Tetragonal MoRu3CuAl from first principles

This crystal was built from TaRu3CuAl (P4mm; itself made from RuAl by substitution) by replacing Ta by Mo.

We optimised the atoms and lattice with plane-wave PBEsol, keeping the symmetry. For comparison we relaxed it with the machine-learned potential PET-MAD-S 1.6.

Computing times, on virtual CPUs of a shared Intel Xeon (Granite Rapids) server
Method | k-points | One run
PBEsol | 12×12×4 | 71 s on 1 CPU
r2SCAN | 12×12×4 | 1.8 min on 1 CPU
PET-MAD-S 1.6 | n/a | under 1 s on 1 CPU
One run is the wall time to compute the 6-atom cell from scratch, at fixed geometry with those k-points, plus any analysis of its bands, orbitals and charges, which differs between methods.

The plasma energy is the unscreened one, from the bands' slopes on the Fermi surface, which was sampled on a fine grid of its own, and not on the k-mesh. It is not the plasmon's energy, which is shifted by transitions between bands. Among metals that have been measured, Drude fits to optical data mostly come within 10% of such values for simple and noble metals. They are up to about 40% lower for transition metals and their compounds, and lower still for strongly correlated ones. The mean over directions is a root mean square, and can be far from the value in any one direction: here the values in the basal plane and along c differ by a factor of up to 1.6. The product ρλ of resistivity and mean free path follows from the Fermi surface alone, which was sampled on a fine grid of its own, and not on the k-mesh. It assumes one mean free path λ for all electrons, and gives neither ρ nor λ by itself. The smaller it is, the less resistivity a thin film's or wire's surfaces add. As a guide to real films it is rough: among metals that have been measured, fits to resistivity against thickness match it for some, and are larger for most, at times tenfold. The mean over directions is a harmonic one, and can be far from the value in any one direction: here the values in the basal plane and along c differ by a factor of up to 2.2.

The crystal is tetragonal, P4mm (No. 99), with a = 3.046 Å, c = 8.696 Å. Its sites are Al 1a (0, 0, 0.012); Cu 1a (0, 0, 0.330); Ru 1b (1/2, 1/2, 0.172), 1b (1/2, 1/2, 0.493), 1b (1/2, 1/2, 0.836); Mo 1a (0, 0, 0.657).

Property | Method and value
Formation energy (eV/atom) | PBEsol gives −0.057, PET-MAD-S 1.6 gives −0.113
Volume per atom (Å³) | PBEsol gives 13.44, PET-MAD-S 1.6 gives 13.64
Drude plasma energy (mean over directions), in eV | PBEsol gives 4.33
Resistivity times mean free path, ρλ (mean over directions), in 10⁻¹⁶ Ω m² | PBEsol gives 8.44

It has no band gap in PBEsol, and the states at the Fermi level are mainly Ru d.

At 0 K, PBEsol finds an imaginary vibration in a supercell of 108 atoms, which may only come from too few k-points.